Relaxed structures: Li8PbO6

A uniaxial stress strained Li8PbO6 along [0001]. Positive strain is tensile. The atoms and the rest of the lattice relaxed, so that the only stress is the imposed one.

Li8PbO6 (R-3), relaxed in WC (SIESTA):
{"group": "R-3", "cell": {"a": 5.591, "c": 15.817}, "sites": [["Li", "6c", 0, 0, 0.3459], ["Li", "18f", 0.0168, 0.7028, 0.2125], ["O", "18f", 0.0071, 0.6533, 0.7507], ["Pb", "3a", 0, 0, 0]]}

Li8PbO6 (R-3), -1.6% uniaxial strain along [0001], relaxed in PBEsol (VASP):
{"group": "R-3", "cell": {"a": 5.556, "c": 15.394}, "sites": [["Li", "6c", 0, 0, 0.348], ["Li", "18f", 0.0181, 0.705, 0.2124], ["O", "18f", 0.0076, 0.6524, 0.7506], ["Pb", "3a", 0, 0, 0]]}

Li8PbO6 (R-3), -1.6% uniaxial strain along [0001], relaxed in WC (SIESTA):
{"group": "R-3", "cell": {"a": 5.614, "c": 15.559}, "sites": [["Li", "6c", 0, 0, 0.3456], ["Li", "18f", 0.0174, 0.3138, 0.2126], ["O", "18f", 0.0069, 0.3533, 0.7507], ["Pb", "3a", 0, 0, 0]]}

Li8PbO6 (R-3), -0.8% uniaxial strain along [0001], relaxed in PBEsol (VASP):
{"group": "R-3", "cell": {"a": 5.545, "c": 15.519}, "sites": [["Li", "6c", 0, 0, 0.3483], ["Li", "18f", 0.0178, 0.7047, 0.2123], ["O", "18f", 0.0077, 0.6522, 0.7507], ["Pb", "3a", 0, 0, 0]]}

Li8PbO6 (R-3), -0.8% uniaxial strain along [0001], relaxed in WC (SIESTA):
{"group": "R-3", "cell": {"a": 5.602, "c": 15.685}, "sites": [["Li", "6c", 0, 0, 0.3457], ["Li", "18f", 0.0171, 0.7032, 0.2125], ["O", "18f", 0.007, 0.6534, 0.7507], ["Pb", "3a", 0, 0, 0]]}

Li8PbO6 (R-3), +0.8% uniaxial strain along [0001], relaxed in PBEsol (VASP):
{"group": "R-3", "cell": {"a": 5.525, "c": 15.769}, "sites": [["Li", "6c", 0, 0, 0.3489], ["Li", "18f", 0.0172, 0.313, 0.2123], ["O", "18f", 0.0079, 0.3561, 0.7507], ["Pb", "3a", 0, 0, 0]]}

Li8PbO6 (R-3), +0.8% uniaxial strain along [0001], relaxed in WC (SIESTA):
{"group": "R-3", "cell": {"a": 5.582, "c": 15.938}, "sites": [["Li", "6c", 0, 0, 0.3462], ["Li", "18f", 0.0166, 0.7024, 0.2125], ["O", "18f", 0.0072, 0.6531, 0.7507], ["Pb", "3a", 0, 0, 0]]}

Li8PbO6 (R-3), +1.6% uniaxial strain along [0001], relaxed in PBEsol (VASP):
{"group": "R-3", "cell": {"a": 5.516, "c": 15.894}, "sites": [["Li", "6c", 0, 0, 0.3492], ["Li", "18f", 0.0169, 0.7039, 0.2123], ["O", "18f", 0.008, 0.6517, 0.7506], ["Pb", "3a", 0, 0, 0]]}

Li8PbO6 (R-3), +1.6% uniaxial strain along [0001], relaxed in WC (SIESTA):
{"group": "R-3", "cell": {"a": 5.572, "c": 16.065}, "sites": [["Li", "6c", 0, 0, 0.3463], ["Li", "18f", 0.0163, 0.702, 0.2125], ["O", "18f", 0.0073, 0.653, 0.7507], ["Pb", "3a", 0, 0, 0]]}

Li8PbO6 (R-3), +1.6% uniaxial strain along [0001], other dimensions held, relaxed in PBEsol (VASP):
{"group": "R-3", "cell": {"a": 5.535, "c": 15.894}, "sites": [["Li", "6c", 0, 0, 0.3499], ["Li", "18f", 0.017, 0.3125, 0.2124], ["O", "18f", 0.0083, 0.3571, 0.7507], ["Pb", "3a", 0, 0, 0]]}

Li8PbO6 (R-3), +1.6% uniaxial strain along [0001], other dimensions held, relaxed in WC (SIESTA):
{"group": "R-3", "cell": {"a": 5.596, "c": 16.065}, "sites": [["Li", "6c", 0, 0, 0.3469], ["Li", "18f", 0.0164, 0.7028, 0.2126], ["O", "18f", 0.0077, 0.6526, 0.7507], ["Pb", "3a", 0, 0, 0]]}
